Relaxed structures: CuInO2

Biaxial strain was applied to CuInO2 in the (11-20) plane. Positive strain is tensile. The atoms and the rest of the lattice relaxed, so that the only stress is the imposed one.

CuInO2 (P63/mmc), -1.6% biaxial strain in the (11-20) plane, relaxed in PBEsol (VASP):
{"group": "Cmcm", "cell": {"a": 3.369, "b": 5.642, "c": 11.353}, "sites": [["Cu", "4c", 0, 0.3341, 0.75], ["In", "4a", 0, 0, 0], ["O", "8f", 0, 0.3355, 0.591]]}

CuInO2 (P63/mmc), -0.8% biaxial strain in the (11-20) plane, relaxed in PBEsol (VASP):
{"group": "Cmcm", "cell": {"a": 3.339, "b": 5.688, "c": 11.445}, "sites": [["Cu", "4c", 0, 0.3337, 0.75], ["In", "4a", 0, 0, 0], ["O", "8f", 0, 0.3344, 0.5914]]}

CuInO2 (P63/mmc), +0.8% biaxial strain in the (11-20) plane, relaxed in PBEsol (VASP):
{"group": "Cmcm", "cell": {"a": 3.283, "b": 5.779, "c": 11.63}, "sites": [["Cu", "4c", 0, 0.333, 0.25], ["In", "4a", 0, 0, 0], ["O", "8f", 0, 0.3324, 0.0923]]}

CuInO2 (P63/mmc), +1.6% biaxial strain in the (11-20) plane, relaxed in PBEsol (VASP):
{"group": "Cmcm", "cell": {"a": 3.258, "b": 5.825, "c": 11.722}, "sites": [["Cu", "4c", 0, 0.3328, 0.25], ["In", "4a", 0, 0, 0], ["O", "8f", 0, 0.3317, 0.0927]]}

CuInO2 (P63/mmc), +1.6% biaxial strain in the (11-20) plane, other dimensions held, relaxed in PBEsol (VASP):
{"group": "Cmcm", "cell": {"a": 3.31, "b": 5.825, "c": 11.722}, "sites": [["Cu", "4c", 0, 0.3332, 0.25], ["In", "4a", 0, 0, 0], ["O", "8f", 0, 0.3327, 0.0922]]}
